Relaxed structures: NbNiSi

Hydrostatic pressure was applied to NbNiSi. The atoms and the lattice relaxed at each pressure.

NbNiSi (F-43m), relaxed in LDA (GPAW):
{"group": "F-43m", "cell": {"a": 5.568}, "sites": [["Nb", "4c", 0.25, 0.25, 0.25], ["Ni", "4a", 0, 0, 0], ["Si", "4d", 0.25, 0.25, 0.75]]}

NbNiSi (F-43m), at 1.5 GPa, relaxed in LDA (GPAW):
{"group": "F-43m", "cell": {"a": 5.554}, "sites": [["Nb", "4c", 0.25, 0.25, 0.25], ["Ni", "4a", 0, 0, 0], ["Si", "4d", 0.25, 0.25, 0.75]]}

NbNiSi (F-43m), at 3 GPa, relaxed in LDA (GPAW):
{"group": "F-43m", "cell": {"a": 5.541}, "sites": [["Nb", "4c", 0.25, 0.25, 0.25], ["Ni", "4a", 0, 0, 0], ["Si", "4d", 0.25, 0.25, 0.75]]}

NbNiSi (F-43m), at 4.5 GPa, relaxed in LDA (GPAW):
{"group": "F-43m", "cell": {"a": 5.529}, "sites": [["Nb", "4c", 0.25, 0.25, 0.25], ["Ni", "4a", 0, 0, 0], ["Si", "4d", 0.25, 0.25, 0.75]]}

NbNiSi (F-43m), at 6 GPa, relaxed in LDA (GPAW):
{"group": "F-43m", "cell": {"a": 5.517}, "sites": [["Nb", "4c", 0.25, 0.25, 0.25], ["Ni", "4a", 0, 0, 0], ["Si", "4d", 0.25, 0.25, 0.75]]}
